Relaxed structures: CsAgHgSe2

In CsAgHgSe2, a fraction x of the Hg atoms was replaced by Zn. Every composition used one cell of 10 atoms with 2 of these sites, and the atoms and the lattice relaxed.

CsAgHgSe2 (I-4m2), relaxed in r2SCAN+D3(BJ)-ATM (our DFT code):
{"group": "I-4m2", "cell": {"a": 4.41, "c": 14.775}, "sites": [["Ag", "2d", 0, 0.5, 0.75], ["Cs", "2a", 0, 0, 0], ["Hg", "2c", 0, 0.5, 0.25], ["Se", "4e", 0, 0, 0.3626]]}

CsAgHgSe2 (started in I-4m2), relaxed in rMS-RPBEl (VASP):
{"group": "F222", "cell": {"a": 6.368, "b": 6.369, "c": 15.357}, "sites": [["Ag", "4d", 0.25, 0.25, 0.75], ["Cs", "4a", 0, 0, 0], ["Hg", "4c", 0.25, 0.25, 0.25], ["Se", "8g", 0, 0, 0.3558]]}

CsAgHgSe2 (I-4m2), relaxed in HSE03+SOC (our DFT code):
{"group": "I-4m2", "cell": {"a": 4.466, "c": 14.937}, "sites": [["Ag", "2c", 0, 0.5, 0.25], ["Cs", "2a", 0, 0, 0], ["Hg", "2d", 0, 0.5, 0.75], ["Se", "4e", 0, 0, 0.3589]]}

CsAgHgSe2 (started in I-4m2), relaxed in AM05 (SIESTA):
{"group": "F222", "cell": {"a": 6.183, "b": 6.19, "c": 14.801}, "sites": [["Ag", "4d", 0.25, 0.25, 0.75], ["Cs", "4a", 0, 0, 0], ["Hg", "4c", 0.25, 0.25, 0.25], ["Se", "8g", 0, 0, 0.3641]]}

Cs2Ag2ZnHgSe4 (C222), unstable to distortion according to a learned potential, relaxed in PBEsol (our DFT code) (doubtful: it relaxed to a cell whose proportions differ from the given one's by over 8%):
{"group": "C222", "cell": {"a": 6.088, "b": 14.558, "c": 6.056}, "sites": [["Ag", "2a", 0, 0, 0], ["Ag", "2c", 0, 0.5, 0.5], ["Cs", "4k", 0.25, 0.25, 0.7615], ["Hg", "2b", 0, 0.5, 0], ["Se", "8l", 0.2328, 0.1094, 0.2682], ["Zn", "2d", 0, 0, 0.5]]}

Cs2Ag2ZnHgSe4 (C222), unstable to distortion according to a learned potential, relaxed in r2SCAN (our DFT code):
{"group": "C222", "cell": {"a": 6.188, "b": 14.887, "c": 6.157}, "sites": [["Ag", "2a", 0, 0, 0], ["Ag", "2c", 0, 0.5, 0.5], ["Cs", "4k", 0.25, 0.25, 0.7609], ["Hg", "2b", 0, 0.5, 0], ["Se", "8l", 0.232, 0.1067, 0.2689], ["Zn", "2d", 0, 0, 0.5]]}

Cs2Ag2ZnHgSe4 (C222), unstable to distortion according to a learned potential, relaxed in r2SCAN+D3(BJ)-ATM (our DFT code):
{"group": "C222", "cell": {"a": 6.143, "b": 14.763, "c": 6.115}, "sites": [["Ag", "2a", 0, 0, 0], ["Ag", "2c", 0, 0.5, 0.5], ["Cs", "4k", 0.25, 0.25, 0.762], ["Hg", "2b", 0, 0.5, 0], ["Se", "8l", 0.2322, 0.1081, 0.2689], ["Zn", "2d", 0, 0, 0.5]]}

Cs2Ag2ZnHgSe4 (C222), unstable to distortion according to a learned potential, relaxed in rMS-RPBEl (VASP):
{"group": "C222", "cell": {"a": 6.245, "b": 15.366, "c": 6.227}, "sites": [["Ag", "2a", 0, 0, 0], ["Ag", "2c", 0, 0.5, 0.5], ["Cs", "4k", 0.25, 0.25, 0.7575], ["Hg", "2b", 0, 0.5, 0], ["Se", "8l", 0.2326, 0.1025, 0.2679], ["Zn", "2d", 0, 0, 0.5]]}

Cs2Ag2ZnHgSe4 (C222), unstable to distortion according to a learned potential, relaxed in HSE03+SOC (our DFT code):
{"group": "C222", "cell": {"a": 6.217, "b": 14.943, "c": 6.197}, "sites": [["Ag", "2a", 0, 0, 0], ["Ag", "2c", 0, 0.5, 0.5], ["Cs", "4k", 0.25, 0.25, 0.7579], ["Hg", "2b", 0, 0.5, 0], ["Se", "8l", 0.2345, 0.1053, 0.2659], ["Zn", "2d", 0, 0, 0.5]]}

Cs2Ag2ZnHgSe4 (C222), unstable to distortion according to a learned potential, relaxed in AM05 (SIESTA):
{"group": "C222", "cell": {"a": 6.108, "b": 14.71, "c": 6.092}, "sites": [["Ag", "2a", 0, 0, 0], ["Ag", "2c", 0, 0.5, 0.5], ["Cs", "4k", 0.25, 0.25, 0.7587], ["Hg", "2b", 0, 0.5, 0], ["Se", "8l", 0.2339, 0.1101, 0.267], ["Zn", "2d", 0, 0, 0.5]]}

CsAgZnSe2 (I-4m2), relaxed in HSE06 (our DFT code):
{"group": "I-4m2", "cell": {"a": 4.307, "c": 14.941}, "sites": [["Ag", "2c", 0, 0.5, 0.25], ["Cs", "2a", 0, 0, 0], ["Se", "4e", 0, 0, 0.3529], ["Zn", "2d", 0, 0.5, 0.75]]}

CsAgZnSe2 (I-4m2), relaxed in PBEsol (our DFT code) (doubtful: it relaxed to a cell whose proportions differ from the given one's by over 8%):
{"group": "I-4m2", "cell": {"a": 4.21, "c": 14.6}, "sites": [["Ag", "2c", 0, 0.5, 0.25], ["Cs", "2a", 0, 0, 0], ["Se", "4e", 0, 0, 0.3566], ["Zn", "2d", 0, 0.5, 0.75]]}

CsAgZnSe2 (I-4m2), relaxed in r2SCAN (our DFT code):
{"group": "I-4m2", "cell": {"a": 4.276, "c": 14.912}, "sites": [["Ag", "2c", 0, 0.5, 0.25], ["Cs", "2a", 0, 0, 0], ["Se", "4e", 0, 0, 0.3539], ["Zn", "2d", 0, 0.5, 0.75]]}

CsAgZnSe2 (I-4m2), relaxed in r2SCAN+D3(BJ)-ATM (our DFT code):
{"group": "I-4m2", "cell": {"a": 4.246, "c": 14.798}, "sites": [["Ag", "2c", 0, 0.5, 0.25], ["Cs", "2a", 0, 0, 0], ["Se", "4e", 0, 0, 0.3552], ["Zn", "2d", 0, 0.5, 0.75]]}

CsAgZnSe2 (started in I-4m2), relaxed in rMS-RPBEl (VASP):
{"group": "F222", "cell": {"a": 6.113, "b": 6.118, "c": 15.37}, "sites": [["Ag", "4d", 0.25, 0.25, 0.75], ["Cs", "4a", 0, 0, 0], ["Se", "8g", 0, 0, 0.3501], ["Zn", "4c", 0.25, 0.25, 0.25]]}

CsAgZnSe2 (I-4m2), relaxed in HSE03+SOC (our DFT code):
{"group": "I-4m2", "cell": {"a": 4.31, "c": 14.952}, "sites": [["Ag", "2c", 0, 0.5, 0.25], ["Cs", "2a", 0, 0, 0], ["Se", "4e", 0, 0, 0.353], ["Zn", "2d", 0, 0.5, 0.75]]}

CsAgZnSe2 (started in I-4m2), relaxed in AM05 (SIESTA):
{"group": "F222", "cell": {"a": 6.002, "b": 6.004, "c": 14.672}, "sites": [["Ag", "4d", 0.25, 0.25, 0.75], ["Cs", "4a", 0, 0, 0], ["Se", "8g", 0, 0, 0.3575], ["Zn", "4c", 0.25, 0.25, 0.25]]}
